Relaxed structures: VAl3

In VAl3, one V atom in 9 was replaced by Cr, Fe or Hf. All runs used one cell of 36 atoms, in which the atoms and the lattice relaxed.

Cr substituting for V in VAl3 (I4/mmm), 1 in 9, spin-polarized, relaxed in r2SCAN:
{"group": "I4/mmm", "cell": {"a": 11.246, "c": 8.219}, "sites": [["Al", "2b", 0, 0, 0.5], ["Al", "4d", 0, 0.5, 0.25], ["Al", "8h", 0.1662, 0.1662, 0], ["Al", "8j", 0, 0.3333, 0.5], ["Al", "16k", 0.1666, 0.3334, 0.25], ["Al", "16n", 0, 0.1671, 0.2492], ["Cr", "2a", 0, 0, 0], ["V", "8h", 0.1663, 0.1663, 0.5], ["V", "8i", 0, 0.3342, 0]]}

Cr substituting for V in VAl3 (I4/mmm), 1 in 9, spin-polarized, relaxed in PBEsol:
{"group": "I4/mmm", "cell": {"a": 11.207, "c": 8.22}, "sites": [["Al", "2b", 0, 0, 0.5], ["Al", "4d", 0, 0.5, 0.25], ["Al", "8h", 0.1659, 0.1659, 0], ["Al", "8j", 0, 0.3334, 0.5], ["Al", "16k", 0.1667, 0.3333, 0.25], ["Al", "16n", 0, 0.1666, 0.2498], ["Cr", "2a", 0, 0, 0], ["V", "8h", 0.1663, 0.1663, 0.5], ["V", "8i", 0, 0.3331, 0]]}

Cr substituting for V in VAl3 (I4/mmm), 1 in 9, spin-polarized, relaxed in r2SCAN+rVV10:
{"group": "I4/mmm", "cell": {"a": 11.229, "c": 8.206}, "sites": [["Al", "2b", 0, 0, 0.5], ["Al", "4d", 0, 0.5, 0.25], ["Al", "8h", 0.1662, 0.1662, 0], ["Al", "8j", 0, 0.3333, 0.5], ["Al", "16k", 0.1666, 0.3334, 0.25], ["Al", "16n", 0, 0.167, 0.2492], ["Cr", "2a", 0, 0, 0], ["V", "8h", 0.1663, 0.1663, 0.5], ["V", "8i", 0, 0.3343, 0]]}

Cr substituting for V in VAl3 (I4/mmm), 1 in 9, spin-polarized, relaxed in HSE06:
{"group": "I4/mmm", "cell": {"a": 11.239, "c": 8.236}, "sites": [["Al", "2b", 0, 0, 0.5], ["Al", "4d", 0, 0.5, 0.25], ["Al", "8h", 0.1671, 0.1671, 0], ["Al", "8j", 0, 0.3336, 0.5], ["Al", "16k", 0.1665, 0.3335, 0.25], ["Al", "16n", 0, 0.1678, 0.2504], ["Cr", "2a", 0, 0, 0], ["V", "8h", 0.1663, 0.1663, 0.5], ["V", "8i", 0, 0.3339, 0]]}

Fe substituting for V in VAl3 (I4/mmm), 1 in 9, spin-polarized, relaxed in r2SCAN:
{"group": "I4/mmm", "cell": {"a": 11.256, "c": 8.186}, "sites": [["Al", "2b", 0, 0, 0.5], ["Al", "4d", 0, 0.5, 0.25], ["Al", "8h", 0.1661, 0.1661, 0], ["Al", "8j", 0, 0.3334, 0.5], ["Al", "16k", 0.1666, 0.3334, 0.25], ["Al", "16n", 0, 0.1673, 0.2492], ["Fe", "2a", 0, 0, 0], ["V", "8h", 0.1654, 0.1654, 0.5], ["V", "8i", 0, 0.334, 0]]}

Fe substituting for V in VAl3 (I4/mmm), 1 in 9, spin-polarized, relaxed in PBEsol:
{"group": "I4/mmm", "cell": {"a": 11.227, "c": 8.189}, "sites": [["Al", "2b", 0, 0, 0.5], ["Al", "4d", 0, 0.5, 0.25], ["Al", "8h", 0.165, 0.165, 0], ["Al", "8j", 0, 0.3333, 0.5], ["Al", "16k", 0.1667, 0.3333, 0.25], ["Al", "16n", 0, 0.1672, 0.249], ["Fe", "2a", 0, 0, 0], ["V", "8h", 0.1654, 0.1654, 0.5], ["V", "8i", 0, 0.3344, 0]]}

Fe substituting for V in VAl3 (I4/mmm), 1 in 9, spin-polarized, relaxed in r2SCAN+rVV10:
{"group": "I4/mmm", "cell": {"a": 11.239, "c": 8.175}, "sites": [["Al", "2b", 0, 0, 0.5], ["Al", "4d", 0, 0.5, 0.25], ["Al", "8h", 0.1661, 0.1661, 0], ["Al", "8j", 0, 0.3334, 0.5], ["Al", "16k", 0.1666, 0.3334, 0.25], ["Al", "16n", 0, 0.1673, 0.2492], ["Fe", "2a", 0, 0, 0], ["V", "8h", 0.1654, 0.1654, 0.5], ["V", "8i", 0, 0.334, 0]]}

Fe substituting for V in VAl3 (I4/mmm), 1 in 9, spin-polarized, relaxed in HSE06:
{"group": "I4/mmm", "cell": {"a": 11.243, "c": 8.201}, "sites": [["Al", "2b", 0, 0, 0.5], ["Al", "4d", 0, 0.5, 0.25], ["Al", "8h", 0.1674, 0.1674, 0], ["Al", "8j", 0, 0.3337, 0.5], ["Al", "16k", 0.1665, 0.3335, 0.25], ["Al", "16n", 0, 0.1676, 0.25], ["Fe", "2a", 0, 0, 0], ["V", "8h", 0.1652, 0.1652, 0.5], ["V", "8i", 0, 0.3337, 0]]}

Hf substituting for V in VAl3 (I4/mmm), 1 in 9, relaxed in r2SCAN:
{"group": "I4/mmm", "cell": {"a": 11.295, "c": 8.315}, "sites": [["Al", "2b", 0, 0, 0.5], ["Al", "4d", 0, 0.5, 0.25], ["Al", "8h", 0.1706, 0.1706, 0], ["Al", "8j", 0, 0.3338, 0.5], ["Al", "16k", 0.1665, 0.3335, 0.25], ["Al", "16n", 0, 0.1685, 0.2533], ["Hf", "2a", 0, 0, 0], ["V", "8h", 0.1667, 0.1667, 0.5], ["V", "8i", 0, 0.3337, 0]]}

Hf substituting for V in VAl3 (I4/mmm), 1 in 9, relaxed in PBEsol:
{"group": "I4/mmm", "cell": {"a": 11.276, "c": 8.318}, "sites": [["Al", "2b", 0, 0, 0.5], ["Al", "4d", 0, 0.5, 0.25], ["Al", "8h", 0.1706, 0.1706, 0], ["Al", "8j", 0, 0.3338, 0.5], ["Al", "16k", 0.1665, 0.3335, 0.25], ["Al", "16n", 0, 0.1685, 0.2532], ["Hf", "2a", 0, 0, 0], ["V", "8h", 0.1667, 0.1667, 0.5], ["V", "8i", 0, 0.3338, 0]]}

Hf substituting for V in VAl3 (I4/mmm), 1 in 9, relaxed in r2SCAN+rVV10:
{"group": "I4/mmm", "cell": {"a": 11.278, "c": 8.303}, "sites": [["Al", "2b", 0, 0, 0.5], ["Al", "4d", 0, 0.5, 0.25], ["Al", "8h", 0.1706, 0.1706, 0], ["Al", "8j", 0, 0.3338, 0.5], ["Al", "16k", 0.1665, 0.3335, 0.25], ["Al", "16n", 0, 0.1685, 0.2533], ["Hf", "2a", 0, 0, 0], ["V", "8h", 0.1667, 0.1667, 0.5], ["V", "8i", 0, 0.3337, 0]]}

Hf substituting for V in VAl3 (I4/mmm), 1 in 9, relaxed in HSE06:
{"group": "I4/mmm", "cell": {"a": 11.268, "c": 8.33}, "sites": [["Al", "2b", 0, 0, 0.5], ["Al", "4d", 0, 0.5, 0.25], ["Al", "8h", 0.1709, 0.1709, 0], ["Al", "8j", 0, 0.3339, 0.5], ["Al", "16k", 0.1664, 0.3336, 0.25], ["Al", "16n", 0, 0.1686, 0.2535], ["Hf", "2a", 0, 0, 0], ["V", "8h", 0.1667, 0.1667, 0.5], ["V", "8i", 0, 0.3339, 0]]}
